Relaxed structures: Cs2O

The outermost plane of Cs on both faces of a (11-20) film of Cs2O was replaced by K or Rb. The film has 12 atoms in its cell. They relaxed, at the in-plane lattice that an earlier step gave it.

A (11-20) film of Cs2O, about 8 Å thick, relaxed in PBE (VASP):
12
Lattice="7.892 -0.0205 0 -2.2851 7.0222 0 0 0 19.3634" pbc="T T F"
Cs 0.698 1.877 6.235
Cs 4.909 5.125 6.235
O -1.143 3.511 7.127
O 0 0 8.159
Cs 5.68 1.647 8.81
Cs -0.073 5.355 8.81
Cs 1.07 1.844 10.554
Cs 4.537 5.158 10.554
O -1.143 3.511 11.204
O 0 0 12.237
Cs 6.051 1.614 13.128
Cs -0.444 5.388 13.128

A (11-20) film of Cs2O, about 8 Å thick, with K for the outermost Cs, relaxed in PBE (VASP):
12
Lattice="7.892 -0.0205 0 -2.2851 7.0222 0 0 0 19.8926" pbc="T T F"
K 0.475 1.825 6.746
K 5.132 5.177 6.746
O -1.143 3.511 7.419
O 0 0 8.455
Cs 5.648 1.696 9.106
Cs -0.041 5.306 9.106
Cs 1.101 1.795 10.786
Cs 4.506 5.207 10.786
O -1.143 3.511 11.438
O 0 0 12.473
K 6.275 1.666 13.147
K -0.668 5.336 13.147

A (11-20) film of Cs2O, about 8 Å thick, with Rb for the outermost Cs, relaxed in PBE (VASP):
12
Lattice="7.892 -0.0205 0 -2.2851 7.0222 0 0 0 19.8926" pbc="T T F"
Rb 0.617 1.842 6.634
Rb 4.989 5.16 6.634
O -1.143 3.511 7.376
O 0 0 8.471
Cs 5.664 1.689 9.077
Cs -0.057 5.313 9.077
Cs 1.085 1.802 10.815
Cs 4.522 5.2 10.815
O -1.143 3.511 11.422
O 0 0 12.517
Rb 6.132 1.649 13.259
Rb -0.525 5.353 13.259
